Relaxed structures: Au2InSn2Sb

In Au2InSn2Sb, every Sn atom was replaced by Pd or Ag. Each began in the structure of Au2InSn2Sb, and the atoms and the lattice relaxed within its symmetry.

Au2InSn2Sb (P-4m2), relaxed in r2SCAN (our DFT code):
{"group": "P-4m2", "cell": {"a": 4.756, "c": 6.705}, "sites": [["Au", "2g", 0, 0.5, 0.2399], ["In", "1a", 0, 0, 0], ["Sb", "1d", 0, 0, 0.5], ["Sn", "1b", 0.5, 0.5, 0], ["Sn", "1c", 0.5, 0.5, 0.5]]}

Au2InSn2Sb (P-4m2), relaxed in PBEsol (our DFT code):
{"group": "P-4m2", "cell": {"a": 4.72, "c": 6.658}, "sites": [["Au", "2g", 0, 0.5, 0.2433], ["In", "1a", 0, 0, 0], ["Sb", "1d", 0, 0, 0.5], ["Sn", "1b", 0.5, 0.5, 0], ["Sn", "1c", 0.5, 0.5, 0.5]]}

Au2InSn2Sb (P-4m2), relaxed in SOGGA (VASP):
{"group": "P-4m2", "cell": {"a": 4.695, "c": 6.62}, "sites": [["Au", "2g", 0, 0.5, 0.2439], ["In", "1a", 0, 0, 0], ["Sb", "1d", 0, 0, 0.5], ["Sn", "1b", 0.5, 0.5, 0], ["Sn", "1c", 0.5, 0.5, 0.5]]}

Au2InSn2Sb (P-4m2), relaxed in HSE06 (our DFT code):
{"group": "P-4m2", "cell": {"a": 4.741, "c": 6.749}, "sites": [["Au", "2g", 0, 0.5, 0.2428], ["In", "1a", 0, 0, 0], ["Sb", "1d", 0, 0, 0.5], ["Sn", "1b", 0.5, 0.5, 0], ["Sn", "1c", 0.5, 0.5, 0.5]]}

Au2InSn2Sb (P-4m2), relaxed in HISS (our DFT code):
{"group": "P-4m2", "cell": {"a": 4.725, "c": 6.716}, "sites": [["Au", "2g", 0, 0.5, 0.2428], ["In", "1a", 0, 0, 0], ["Sb", "1d", 0, 0, 0.5], ["Sn", "1b", 0.5, 0.5, 0], ["Sn", "1c", 0.5, 0.5, 0.5]]}

Au2InPd2Sb (P-4m2), unstable to distortion according to a learned potential, relaxed in PBEsol (our DFT code):
{"group": "P-4m2", "cell": {"a": 3.844, "c": 8.217}, "sites": [["Au", "2g", 0, 0.5, 0.248], ["In", "1a", 0, 0, 0], ["Pd", "1b", 0.5, 0.5, 0], ["Pd", "1c", 0.5, 0.5, 0.5], ["Sb", "1d", 0, 0, 0.5]]}

Au2InPd2Sb (P-4m2), unstable to distortion according to a learned potential, relaxed in SOGGA (VASP):
{"group": "P-4m2", "cell": {"a": 3.827, "c": 8.177}, "sites": [["Au", "2g", 0, 0.5, 0.2484], ["In", "1a", 0, 0, 0], ["Pd", "1b", 0.5, 0.5, 0], ["Pd", "1c", 0.5, 0.5, 0.5], ["Sb", "1d", 0, 0, 0.5]]}

Au2InPd2Sb (P-4m2), unstable to distortion according to a learned potential, relaxed in HSE06 (our DFT code):
{"group": "P-4m2", "cell": {"a": 3.831, "c": 8.512}, "sites": [["Au", "2g", 0, 0.5, 0.2482], ["In", "1a", 0, 0, 0], ["Pd", "1b", 0.5, 0.5, 0], ["Pd", "1c", 0.5, 0.5, 0.5], ["Sb", "1d", 0, 0, 0.5]]}

Au2InPd2Sb (P-4m2), unstable to distortion according to a learned potential, relaxed in HISS (our DFT code):
{"group": "P-4m2", "cell": {"a": 3.816, "c": 8.521}, "sites": [["Au", "2g", 0, 0.5, 0.2483], ["In", "1a", 0, 0, 0], ["Pd", "1b", 0.5, 0.5, 0], ["Pd", "1c", 0.5, 0.5, 0.5], ["Sb", "1d", 0, 0, 0.5]]}

Au2InAg2Sb (P-4m2), relaxed in PBEsol (our DFT code):
{"group": "P-4m2", "cell": {"a": 4.39, "c": 6.798}, "sites": [["Ag", "1b", 0.5, 0.5, 0], ["Ag", "1c", 0.5, 0.5, 0.5], ["Au", "2g", 0, 0.5, 0.25], ["In", "1a", 0, 0, 0], ["Sb", "1d", 0, 0, 0.5]]}

Au2InAg2Sb (P-4m2), relaxed in SOGGA (VASP):
{"group": "P-4m2", "cell": {"a": 4.368, "c": 6.758}, "sites": [["Ag", "1b", 0.5, 0.5, 0], ["Ag", "1c", 0.5, 0.5, 0.5], ["Au", "2g", 0, 0.5, 0.2506], ["In", "1a", 0, 0, 0], ["Sb", "1d", 0, 0, 0.5]]}

Au2InAg2Sb (P-4m2), relaxed in HSE06 (our DFT code):
{"group": "P-4m2", "cell": {"a": 4.438, "c": 6.898}, "sites": [["Ag", "1b", 0.5, 0.5, 0], ["Ag", "1c", 0.5, 0.5, 0.5], ["Au", "2g", 0, 0.5, 0.2502], ["In", "1a", 0, 0, 0], ["Sb", "1d", 0, 0, 0.5]]}

Au2InAg2Sb (P-4m2), relaxed in HISS (our DFT code):
{"group": "P-4m2", "cell": {"a": 4.424, "c": 6.899}, "sites": [["Ag", "1b", 0.5, 0.5, 0], ["Ag", "1c", 0.5, 0.5, 0.5], ["Au", "2g", 0, 0.5, 0.2504], ["In", "1a", 0, 0, 0], ["Sb", "1d", 0, 0, 0.5]]}
